Relaxed structures: ScGeSbTe4

Sheets with different numbers of (0001) layers were taken from layered ScGeSbTe4, stacked as in the bulk. Indices refer to the conventional cell of the ordered crystal (R3m). Each sheet stands free in vacuum, and its atoms and in-plane lattice relaxed.

ScGeSbTe4 (R3m), relaxed in rev-vdW-DF2 (Quantum ESPRESSO):
{"group": "R3m", "cell": {"a": 4.189, "c": 41.148}, "sites": [["Ge", "3a", 0, 0, 0.9986], ["Sb", "3a", 0, 0, 0.8583], ["Sc", "3a", 0, 0, 0.1454], ["Te", "3a", 0, 0, 0.2836], ["Te", "3a", 0, 0, 0.4421], ["Te", "3a", 0, 0, 0.5716], ["Te", "3a", 0, 0, 0.7004]]}

A sheet of ScGeSbTe4 (R3m), 1 layer, relaxed in rev-vdW-DF2 (Quantum ESPRESSO):
7
Lattice="4.1872 0 0 -2.0936 3.6262 0 0 0 23.5236" pbc="T T F"
Te 0 2.417 6.482
Sc 0 0 7.965
Sb 2.094 1.209 9.895
Te 0 2.417 11.802
Te 0 0 13.673
Ge 2.094 1.209 15.661
Te 0 2.417 17.112
